Relaxed structures: NbW2

In NbW2, every W atom was replaced by Mo or Re. Each began in the structure of NbW2, and the atoms and the lattice relaxed within its symmetry.

NbW2 (I4/mmm), relaxed in LDA (VASP):
{"group": "I4/mmm", "cell": {"a": 3.169, "c": 9.559}, "sites": [["Nb", "2a", 0, 0, 0], ["W", "4e", 0, 0, 0.3296]]}

NbW2 (I4/mmm), relaxed in rev-vdW-DF2 (CP2K):
{"group": "I4/mmm", "cell": {"a": 3.206, "c": 9.668}, "sites": [["Nb", "2a", 0, 0, 0], ["W", "4e", 0, 0, 0.3297]]}

NbMo2 (I4/mmm), relaxed in LDA (VASP):
{"group": "I4/mmm", "cell": {"a": 3.157, "c": 9.525}, "sites": [["Mo", "4e", 0, 0, 0.3293], ["Nb", "2a", 0, 0, 0]]}

NbMo2 (I4/mmm), relaxed in rev-vdW-DF2 (CP2K):
{"group": "I4/mmm", "cell": {"a": 3.199, "c": 9.652}, "sites": [["Mo", "4e", 0, 0, 0.3295], ["Nb", "2a", 0, 0, 0]]}

NbRe2 (I4/mmm), relaxed in PBEsol (our DFT code):
{"group": "I4/mmm", "cell": {"a": 3.15, "c": 9.387}, "sites": [["Nb", "2a", 0, 0, 0], ["Re", "4e", 0, 0, 0.3333]]}

NbRe2 (I4/mmm), relaxed in LDA (VASP):
{"group": "I4/mmm", "cell": {"a": 3.143, "c": 9.373}, "sites": [["Nb", "2a", 0, 0, 0], ["Re", "4e", 0, 0, 0.333]]}

NbRe2 (I4/mmm), relaxed in r2SCAN (our DFT code):
{"group": "I4/mmm", "cell": {"a": 3.164, "c": 9.454}, "sites": [["Nb", "2a", 0, 0, 0], ["Re", "4e", 0, 0, 0.3331]]}

NbRe2 (I4/mmm), relaxed in rev-vdW-DF2 (CP2K):
{"group": "I4/mmm", "cell": {"a": 3.168, "c": 9.462}, "sites": [["Nb", "2a", 0, 0, 0], ["Re", "4e", 0, 0, 0.3324]]}
